Relaxed structures: TaSnS3Se

Sheets with different numbers of (100) layers were taken from layered TaSnS3Se, stacked as in the bulk. Indices refer to the conventional cell of the ordered crystal (Pm). Each sheet stands free in vacuum, and its atoms and in-plane lattice relaxed.

A sheet of TaSnS3Se (Pm), 1 layer, relaxed in PBE+D3(BJ) (VASP):
6
Lattice="3.5784 0 0 0 6.5374 0 0 0 15.9983" pbc="T T F"
Se 1.789 4.201 6.509
S 0 1.353 6.611
Sn 1.789 6.533 7.864
Ta 0 3.283 8.263
S 0 5.332 9.443
S 1.789 2.18 9.511

A sheet of TaSnS3Se (Pm), 2 layers, relaxed in PBE+D3(BJ) (VASP):
12
Lattice="3.5714 0 0 0 6.5358 0 0 0 21.7514" pbc="T T F"
Se 1.786 4.217 6.479
S 0 1.346 6.598
Sn 1.786 6.532 7.867
Ta 0 3.285 8.223
S 0 5.322 9.439
S 1.786 2.198 9.483
Se 1.786 4.183 12.281
S 0 1.304 12.381
Sn 1.786 6.498 13.66
Ta 0 3.242 14.008
S 0 5.285 15.221
S 1.786 2.148 15.281
